Relaxed structures: CdS

In CdS, one Cd atom in 18 was replaced by Zr, Re or Ir. All runs used one cell of 36 atoms, in which the atoms and the lattice relaxed.

Zr substituting for Cd in CdS (P63mc), 1 in 18, spin-polarized, relaxed in r2SCAN:
{"group": "R3m", "cell": {"a": 12.528, "c": 20.315}, "sites": [["Cd", "3a", 0, 0, 0.2223], ["Cd", "3a", 0, 0, 0.5574], ["Cd", "9b", 0.221, 0.442, 0.3877], ["Cd", "9b", 0.2216, 0.1108, 0.3889], ["Cd", "9b", 0.2217, 0.1109, 0.0552], ["Cd", "18c", 0.0007, 0.3356, 0.8888], ["S", "3a", 0, 0, 0.0108], ["S", "3a", 0, 0, 0.3478], ["S", "3a", 0, 0, 0.6833], ["S", "9b", 0.221, 0.1105, 0.5147], ["S", "9b", 0.2217, 0.1109, 0.1807], ["S", "9b", 0.2217, 0.4435, 0.5143], ["S", "18c", 0.0004, 0.3343, 0.6811], ["Zr", "3a", 0, 0, 0.8846]]}

Zr substituting for Cd in CdS (P63mc), 1 in 18, spin-polarized, relaxed in PBEsol:
{"group": "R3m", "cell": {"a": 12.413, "c": 20.18}, "sites": [["Cd", "3a", 0, 0, 0.2225], ["Cd", "3a", 0, 0, 0.5576], ["Cd", "9b", 0.2211, 0.1105, 0.3893], ["Cd", "9b", 0.2211, 0.4422, 0.3874], ["Cd", "9b", 0.2221, 0.4443, 0.7217], ["Cd", "18c", 0.0014, 0.3367, 0.8892], ["S", "3a", 0, 0, 0.0083], ["S", "3a", 0, 0, 0.3475], ["S", "3a", 0, 0, 0.6834], ["S", "9b", 0.2203, 0.1102, 0.8481], ["S", "9b", 0.2209, 0.1104, 0.5147], ["S", "9b", 0.2215, 0.1108, 0.1801], ["S", "18c", 0.0002, 0.3344, 0.6812], ["Zr", "3a", 0, 0, 0.8845]]}

Zr substituting for Cd in CdS (P63mc), 1 in 18, spin-polarized, relaxed in r2SCAN+D3(BJ):
{"group": "R3m", "cell": {"a": 12.463, "c": 20.214}, "sites": [["Cd", "3a", 0, 0, 0.2222], ["Cd", "3a", 0, 0, 0.5576], ["Cd", "9b", 0.2209, 0.4418, 0.3876], ["Cd", "9b", 0.2216, 0.1108, 0.389], ["Cd", "9b", 0.2216, 0.1108, 0.0552], ["Cd", "18c", 0.0007, 0.3356, 0.8888], ["S", "3a", 0, 0, 0.0108], ["S", "3a", 0, 0, 0.3477], ["S", "3a", 0, 0, 0.6835], ["S", "9b", 0.2209, 0.1104, 0.5147], ["S", "9b", 0.2215, 0.443, 0.5143], ["S", "9b", 0.2218, 0.1109, 0.1807], ["S", "18c", 0.0004, 0.3344, 0.6811], ["Zr", "3a", 0, 0, 0.8845]]}

Re substituting for Cd in CdS (P63mc), 1 in 18, relaxed in r2SCAN:
{"group": "R3m", "cell": {"a": 12.463, "c": 20.253}, "sites": [["Cd", "3a", 0, 0, 0.2224], ["Cd", "3a", 0, 0, 0.5558], ["Cd", "9b", 0.2194, 0.1097, 0.0528], ["Cd", "9b", 0.2211, 0.1106, 0.7237], ["Cd", "9b", 0.2217, 0.1109, 0.3891], ["Cd", "18c", 0.001, 0.3335, 0.889], ["Re", "3a", 0, 0, 0.8855], ["S", "3a", 0, 0, 0.3475], ["S", "3a", 0, 0, 0.6814], ["S", "3a", 0, 0, 0.9993], ["S", "9b", 0.2025, 0.1013, 0.8523], ["S", "9b", 0.2215, 0.1108, 0.1788], ["S", "9b", 0.2222, 0.4444, 0.1814], ["S", "18c", 0.0009, 0.3334, 0.3483]]}

Re substituting for Cd in CdS (P63mc), 1 in 18, relaxed in PBEsol:
{"group": "R3m", "cell": {"a": 12.343, "c": 20.097}, "sites": [["Cd", "3a", 0, 0, 0.2226], ["Cd", "3a", 0, 0, 0.5559], ["Cd", "9b", 0.219, 0.1095, 0.0531], ["Cd", "9b", 0.2212, 0.1106, 0.7236], ["Cd", "9b", 0.2218, 0.1109, 0.3892], ["Cd", "18c", 0.001, 0.3335, 0.8891], ["Re", "3a", 0, 0, 0.8852], ["S", "3a", 0, 0, 0.3475], ["S", "3a", 0, 0, 0.6812], ["S", "3a", 0, 0, 0.9986], ["S", "9b", 0.2022, 0.1011, 0.8521], ["S", "9b", 0.2216, 0.1108, 0.1789], ["S", "9b", 0.2222, 0.4444, 0.1813], ["S", "18c", 0.0007, 0.3334, 0.3483]]}

Re substituting for Cd in CdS (P63mc), 1 in 18, relaxed in r2SCAN+D3(BJ):
{"group": "R3m", "cell": {"a": 12.396, "c": 20.15}, "sites": [["Cd", "3a", 0, 0, 0.2223], ["Cd", "3a", 0, 0, 0.5562], ["Cd", "9b", 0.219, 0.1095, 0.0529], ["Cd", "9b", 0.2214, 0.1107, 0.7239], ["Cd", "9b", 0.2218, 0.1109, 0.3891], ["Cd", "18c", 0, 0.3342, 0.5556], ["Re", "3a", 0, 0, 0.8853], ["S", "3a", 0, 0, 0.3474], ["S", "3a", 0, 0, 0.6817], ["S", "3a", 0, 0, 0.9994], ["S", "9b", 0.2034, 0.1017, 0.8522], ["S", "9b", 0.2217, 0.1108, 0.1788], ["S", "9b", 0.2222, 0.1111, 0.5147], ["S", "18c", 0.0008, 0.3335, 0.3483]]}

Ir substituting for Cd in CdS (P63mc), 1 in 18, spin-polarized, relaxed in r2SCAN:
{"group": "R3m", "cell": {"a": 12.437, "c": 20.245}, "sites": [["Cd", "3a", 0, 0, 0.2224], ["Cd", "3a", 0, 0, 0.5549], ["Cd", "9b", 0.2197, 0.1099, 0.0537], ["Cd", "9b", 0.2204, 0.1102, 0.7239], ["Cd", "9b", 0.222, 0.4439, 0.0554], ["Cd", "18c", 0.0002, 0.3313, 0.8885], ["Ir", "3a", 0, 0, 0.8883], ["S", "3a", 0, 0, 0.0062], ["S", "3a", 0, 0, 0.3478], ["S", "3a", 0, 0, 0.6803], ["S", "9b", 0.209, 0.1045, 0.8504], ["S", "9b", 0.2218, 0.1109, 0.1797], ["S", "9b", 0.2218, 0.4436, 0.1811], ["S", "18c", 0.001, 0.3339, 0.3478]]}

Ir substituting for Cd in CdS (P63mc), 1 in 18, spin-polarized, relaxed in PBEsol:
{"group": "R3m", "cell": {"a": 12.313, "c": 20.07}, "sites": [["Cd", "3a", 0, 0, 0.2226], ["Cd", "3a", 0, 0, 0.5552], ["Cd", "9b", 0.2187, 0.1093, 0.0538], ["Cd", "9b", 0.2206, 0.1103, 0.7241], ["Cd", "9b", 0.2219, 0.4439, 0.0555], ["Cd", "18c", 0, 0.3312, 0.8886], ["Ir", "3a", 0, 0, 0.8872], ["S", "3a", 0, 0, 0.004], ["S", "3a", 0, 0, 0.3478], ["S", "3a", 0, 0, 0.6805], ["S", "9b", 0.2074, 0.1037, 0.8507], ["S", "9b", 0.2218, 0.1109, 0.1796], ["S", "9b", 0.2219, 0.4438, 0.1811], ["S", "18c", 0.0009, 0.3339, 0.3478]]}

Ir substituting for Cd in CdS (P63mc), 1 in 18, spin-polarized, relaxed in r2SCAN+D3(BJ):
{"group": "R3m", "cell": {"a": 12.371, "c": 20.149}, "sites": [["Cd", "3a", 0, 0, 0.2225], ["Cd", "3a", 0, 0, 0.5549], ["Cd", "9b", 0.2196, 0.1098, 0.0538], ["Cd", "9b", 0.2204, 0.1102, 0.724], ["Cd", "9b", 0.2219, 0.4438, 0.0553], ["Cd", "18c", 0.0001, 0.3313, 0.8886], ["Ir", "3a", 0, 0, 0.8882], ["S", "3a", 0, 0, 0.0063], ["S", "3a", 0, 0, 0.3478], ["S", "3a", 0, 0, 0.6803], ["S", "9b", 0.2093, 0.1046, 0.8503], ["S", "9b", 0.2218, 0.4436, 0.181], ["S", "9b", 0.2218, 0.1109, 0.1797], ["S", "18c", 0.0011, 0.334, 0.3477]]}
